Cubic Ag2CoSn from first principles

Ag2CoSn was derived from Cu2NiSn (F-43m; itself made from Cu3Sn by substitution) by replacing Cu by Ag, then replacing Ni by Co.

Method
Structure relaxed by PBEsol in the program VASP. Relaxed separately: the machine-learned potential MACE-MPA-0.

Computing times, on virtual CPUs of a shared server
Method | k-points | One run
PBEsol (VASP) | 11×11×11 | 84 s on 1 CPU
MACE-MPA-0 | n/a | under 1 s on 1 CPU
One run is the wall time to compute the 4-atom cell from scratch, at fixed geometry with those k-points, plus any analysis of its bands, orbitals and charges, which differs between methods.

The Fermi velocity is from interpolated bands, which at times puts it 10 to 20% too low. The density of states is a broadened average over interpolated bands, and can be 20% or more from the value at the Fermi level itself. Bulk Ag2CoSn was computed with parallel spins. At its relaxed geometry under PBEsol, the lower of two antiparallel starts ends within 15 meV per magnetic atom, so the true order is left open.

Structure
Cubic, F-43m (No. 216), with a = 6.354 Å
Co 4c (1/4, 1/4, 1/4)
Ag 4b (0, 0, 1/2), 4d (1/4, 1/4, 3/4)
Sn 4a (0, 0, 0)

Properties
Property | Method and value
Formation energy (eV/atom) | PBEsol gives 0.177, MACE-MPA-0 gives 0.210
Spin moment per atom (μB) | PBEsol gives 0.22
Volume per atom (Å³) | PBEsol gives 16.03, MACE-MPA-0 gives 16.88
Bulk modulus (GPa) | MACE-MPA-0 gives 100
Density of states at E_F (states/eV per atom) | PBEsol gives 0.72
Mean Fermi velocity (10⁵ m/s) | PBEsol gives 4.3

It has no band gap in PBEsol, and the states at the Fermi level are mainly Co d.

Stability
At 0 K, MACE-MPA-0 finds no imaginary vibration in a supercell of 32 atoms. In PBEsol it is unstable against its elements.